Relaxed structures: GeSb4Te7

In GeSb4Te7, every Ge atom was replaced by Cd or Pb. Each began in the structure of GeSb4Te7, and the atoms and the lattice relaxed within its symmetry.

PbSb4Te7 (P-3m1), relaxed in rVV10:
{"group": "P-3m1", "cell": {"a": 4.436, "c": 24.191}, "sites": [["Pb", "1b", 0, 0, 0.5], ["Sb", "2d", "1/3", "2/3", 0.6664], ["Sb", "2d", "1/3", "2/3", 0.9176], ["Te", "1a", 0, 0, 0], ["Te", "2c", 0, 0, 0.2641], ["Te", "2d", "1/3", "2/3", 0.1527], ["Te", "2d", "1/3", "2/3", 0.4163]]}

CdSb4Te7 (P-3m1), held on the lattice of GeSb4Te7, relaxed in rVV10:
{"group": "P-3m1", "cell": {"a": 4.378, "c": 23.936}, "sites": [["Cd", "1b", 0, 0, 0.5], ["Sb", "2d", "1/3", "2/3", 0.6574], ["Sb", "2d", "1/3", "2/3", 0.9156], ["Te", "1a", 0, 0, 0], ["Te", "2c", 0, 0, 0.2714], ["Te", "2d", "1/3", "2/3", 0.1564], ["Te", "2d", "1/3", "2/3", 0.4278]]}
